Relaxed structures: CuFe4NiO8

The amount of Mn in CuFe4NiO8 was varied, by putting it in place of one Fe atom (4-fold site) in cells of 28 and 14 atoms. In each cell the atoms and the lattice relaxed.

CuFe4NiO8 (C2/m), spin-polarized, relaxed in r2SCAN (doubtful):
{"group": "C2/m", "cell": {"a": 10.328, "b": 5.902, "c": 5.866, "beta": 124.14}, "sites": [["Cu", "2a", 0, 0, 0], ["Fe", "4f", 0.25, 0.25, 0.5], ["Fe", "4i", 0.1143, 0.5, 0.8684], ["Ni", "2c", 0, 0, 0.5], ["O", "4i", 0.2319, 0.5, 0.7134], ["O", "4i", 0.2432, 0, 0.7319], ["O", "8j", 0.0109, 0.2328, 0.2488]]}

CuFe4NiO8 (C2/m), spin-polarized, relaxed in PBEsol (doubtful):
{"group": "C2/m", "cell": {"a": 10.063, "b": 5.613, "c": 5.68, "beta": 123.11}, "sites": [["Cu", "2a", 0, 0, 0], ["Fe", "4f", 0.25, 0.25, 0.5], ["Fe", "4i", 0.1106, 0.5, 0.8695], ["Ni", "2c", 0, 0, 0.5], ["O", "4i", 0.2335, 0.5, 0.7086], ["O", "4i", 0.2416, 0, 0.7236], ["O", "8j", 0.0238, 0.2363, 0.2692]]}

CuFe4NiO8 (C2/m), spin-polarized, relaxed in r2SCAN+rVV10 (doubtful):
{"group": "C2/m", "cell": {"a": 10.295, "b": 5.888, "c": 5.852, "beta": 124.17}, "sites": [["Cu", "2a", 0, 0, 0], ["Fe", "4f", 0.25, 0.25, 0.5], ["Fe", "4i", 0.1146, 0.5, 0.8687], ["Ni", "2c", 0, 0, 0.5], ["O", "4i", 0.2325, 0.5, 0.714], ["O", "4i", 0.243, 0, 0.7318], ["O", "8j", 0.0106, 0.2327, 0.2487]]}

Mn substituting for Fe (4-fold site) in CuFe4NiO8 (C2/m), 12.5% Mn, spin-polarized, relaxed in r2SCAN (doubtful):
28
Lattice="0 -5.9452 0 -5.1637 2.9726 0.0921 1.5397 -2.9726 -9.6549" pbc="T T T"
Fe -1.01 -7.429 -9.608
Cu -3.577 -5.945 -9.559
Fe -1.01 -4.461 -9.608
O 0.728 -7.558 -8.535
O 0.728 -4.332 -8.535
O -1.567 -5.945 -8.399
O -1.782 -2.973 -8.438
Fe -3.634 -2.973 -7.819
Ni -0.127 -2.973 -7.22
Mn -1.793 -5.945 -6.505
O -0.979 -4.307 -5.924
O -3.809 -2.973 -5.946
O -0.979 -1.639 -5.924
O -3.671 0 -5.861
Fe 0.723 -4.453 -4.827
Cu -1.854 -2.973 -4.799
Fe 0.723 -1.492 -4.827
O -0.024 -5.945 -3.657
O -2.708 -4.351 -3.667
O -2.708 -1.594 -3.667
O 0.097 -2.973 -3.604
Fe -1.87 0 -3.041
Ni -3.491 -2.973 -2.354
Fe 0.041 -2.973 -1.73
O -1.922 0 -1.157
O -1.809 -2.973 -1.143
O -4.28 -1.6 -1.026
O -4.28 1.6 -1.026

Mn substituting for Fe (4-fold site) in CuFe4NiO8 (C2/m), 12.5% Mn, spin-polarized, relaxed in PBEsol (doubtful):
28
Lattice="0 -5.6142 0 -5.1266 2.8071 0.0109 1.382 -2.8071 -9.3645" pbc="T T T"
O 0.415 -7.088 -8.311
O -1.859 -5.614 -8.271
O 0.415 -4.14 -8.311
O -1.884 -2.807 -8.249
Fe -3.749 -2.807 -7.701
Ni -0.249 -2.807 -7.011
Mn -1.883 -5.614 -6.361
O -3.761 -2.807 -5.794
O -3.757 0 -5.766
O -0.9 -4.148 -5.727
O -0.9 -1.466 -5.727
Fe -4.431 -4.183 -4.667
Cu -1.846 -2.807 -4.668
Fe -4.431 -1.431 -4.667
O -2.837 -4.132 -3.61
O 0.045 -2.807 -3.587
O -2.837 -1.482 -3.61
O -0.013 -5.614 -3.544
Fe -1.887 0 -3.007
Ni -3.496 -2.807 -2.324
Fe 0.007 -2.807 -1.675
O -1.861 -2.807 -1.112
O -1.904 0 -1.109
O -4.163 -1.472 -1.045
O -4.163 1.472 -1.045
Fe -2.563 -1.397 0.001
Cu -0.004 0 -0.003
Fe -2.563 1.397 0.001

Mn substituting for Fe (4-fold site) in CuFe4NiO8 (C2/m), 12.5% Mn, spin-polarized, relaxed in r2SCAN+rVV10 (doubtful):
28
Lattice="0 -5.9366 0 -5.1406 2.9683 0.1014 1.5506 -2.9683 -9.6316" pbc="T T T"
Fe -0.984 -7.419 -9.579
Fe -0.984 -4.454 -9.579
Cu -3.539 -5.937 -9.528
O 0.749 -7.552 -8.51
O 0.749 -4.321 -8.51
O -1.531 -5.937 -8.37
O -1.759 -2.968 -8.415
Fe -3.602 -2.968 -7.789
Ni -0.113 -2.968 -7.201
Mn -1.779 -5.937 -6.485
O -0.973 -4.298 -5.912
O -3.788 -2.968 -5.922
O -0.973 -1.638 -5.912
O -3.643 0 -5.834
Fe 0.724 -4.448 -4.815
Cu -1.841 -2.968 -4.784
Fe 0.724 -1.489 -4.815
O -0.02 -5.937 -3.648
O -2.689 -4.343 -3.65
O 0.099 -2.968 -3.597
O -2.689 -1.593 -3.65
Fe -1.858 0 -3.027
Ni -3.471 -2.968 -2.341
Fe 0.045 -2.968 -1.727
O -1.796 -2.968 -1.136
O -1.907 0 -1.148
O -4.259 -1.6 -1.019
O -4.259 1.6 -1.019

Mn substituting for Fe (4-fold site) in CuFe4NiO8 (C2/m), 25% Mn, spin-polarized, relaxed in r2SCAN (doubtful):
14
Lattice="0 5.9601 0 -3.3662 0 4.8973 1.7846 2.9801 4.7807" pbc="T T T"
Fe -0.023 2.98 1.764
Ni -1.678 5.96 2.445
O -2.488 1.348 3.75
O -0.091 2.98 3.657
O -2.488 4.612 3.75
O -0.058 5.96 3.698
Fe -0.802 1.482 4.835
Fe -0.802 4.478 4.835
Cu -3.347 5.96 4.899
O 0.922 4.369 5.923
O 0.922 7.552 5.923
O -1.56 2.98 6.002
O -1.488 5.96 6.002
Mn -1.561 5.96 7.931

Mn substituting for Fe (4-fold site) in CuFe4NiO8 (C2/m), 25% Mn, spin-polarized, relaxed in PBEsol (doubtful):
14
Lattice="0 5.6194 0 -3.2686 0 4.7354 1.8304 2.8097 4.6897" pbc="T T T"
Fe -0.015 2.81 1.695
Ni -1.635 5.619 2.382
O -2.302 1.351 3.648
O 0.01 2.81 3.604
O -2.302 4.268 3.648
O -0.031 5.619 3.627
Fe -0.713 1.438 4.713
Fe -0.713 4.181 4.713
Cu -3.245 5.619 4.736
O -1.434 2.81 5.838
O 0.866 4.144 5.79
O -1.433 5.619 5.777
O 0.866 7.095 5.79
Mn -1.452 5.619 7.696

Mn substituting for Fe (4-fold site) in CuFe4NiO8 (C2/m), 25% Mn, spin-polarized, relaxed in r2SCAN+rVV10 (doubtful):
14
Lattice="0 5.9587 0 -3.3639 0 4.8935 1.7587 2.9793 4.76" pbc="T T T"
Fe -0.029 2.979 1.761
Ni -1.676 5.959 2.441
O -0.109 2.979 3.649
O -2.495 1.343 3.739
O -2.495 4.615 3.739
O -0.064 5.959 3.693
Fe -0.813 1.482 4.824
Fe -0.813 4.477 4.824
Cu -3.345 5.959 4.892
O 0.904 4.362 5.906
O 0.904 7.555 5.906
O -1.575 2.979 5.983
O -1.491 5.959 5.992
Mn -1.579 5.959 7.913
